Relaxed structures: Si2N2O

Biaxial strain was applied to Si2N2O in the (010) plane. Positive strain is tensile. The atoms and the rest of the lattice relaxed, so that the only stress is the imposed one.

Si2N2O (Cmc21), -1.5% biaxial strain in the (010) plane, relaxed in PBEsol (VASP):
{"group": "Cmc2_1", "cell": {"a": 8.797, "b": 5.558, "c": 4.795}, "sites": [["N", "8b", 0.2153, 0.125, 0.8792], ["O", "4a", 0, 0.2186, 0.2914], ["Si", "8b", 0.1767, 0.151, 0.2287]]}

Si2N2O (Cmc21), -4.5% biaxial strain in the (010) plane, relaxed in PBEsol (VASP):
{"group": "Cmc2_1", "cell": {"a": 8.529, "b": 5.619, "c": 4.649}, "sites": [["N", "8b", 0.2073, 0.1275, 0.8687], ["O", "4a", 0, 0.2351, 0.3122], ["Si", "8b", 0.1761, 0.1519, 0.2288]]}

Si2N2O (Cmc21), -4.5% biaxial strain in the (010) plane, other dimensions held, relaxed in PBEsol (VASP):
{"group": "Cmc2_1", "cell": {"a": 8.529, "b": 5.521, "c": 4.649}, "sites": [["N", "8b", 0.2033, 0.129, 0.8682], ["O", "4a", 0, 0.2465, 0.3137], ["Si", "8b", 0.1744, 0.155, 0.2285]]}
